Relaxed structures: RbYS2

Biaxial strain was applied to RbYS2 in the (0001) plane. Positive strain is tensile. The atoms and the rest of the lattice relaxed, so that the only stress is the imposed one.

RbYS2 (R-3m), -0.8% biaxial strain in the (0001) plane, relaxed in PBEsol (Quantum ESPRESSO):
{"group": "R-3m", "cell": {"a": 3.986, "c": 22.779}, "sites": [["Rb", "3a", 0, 0, 0], ["S", "6c", 0, 0, 0.2315], ["Y", "3b", 0, 0, 0.5]]}

RbYS2 (R-3m), +0.8% biaxial strain in the (0001) plane, relaxed in PBEsol (Quantum ESPRESSO):
{"group": "R-3m", "cell": {"a": 4.05, "c": 22.551}, "sites": [["Rb", "3a", 0, 0, 0], ["S", "6c", 0, 0, 0.231], ["Y", "3b", 0, 0, 0.5]]}

RbYS2 (R-3m), +1.6% biaxial strain in the (0001) plane, relaxed in PBEsol (Quantum ESPRESSO):
{"group": "R-3m", "cell": {"a": 4.083, "c": 22.435}, "sites": [["Rb", "3a", 0, 0, 0], ["S", "6c", 0, 0, 0.2307], ["Y", "3b", 0, 0, 0.5]]}

RbYS2 (R-3m), +1.6% biaxial strain in the (0001) plane, other dimensions held, relaxed in PBEsol (Quantum ESPRESSO):
{"group": "R-3m", "cell": {"a": 4.083, "c": 22.665}, "sites": [["Rb", "3a", 0, 0, 0], ["S", "6c", 0, 0, 0.2304], ["Y", "3b", 0, 0, 0.5]]}
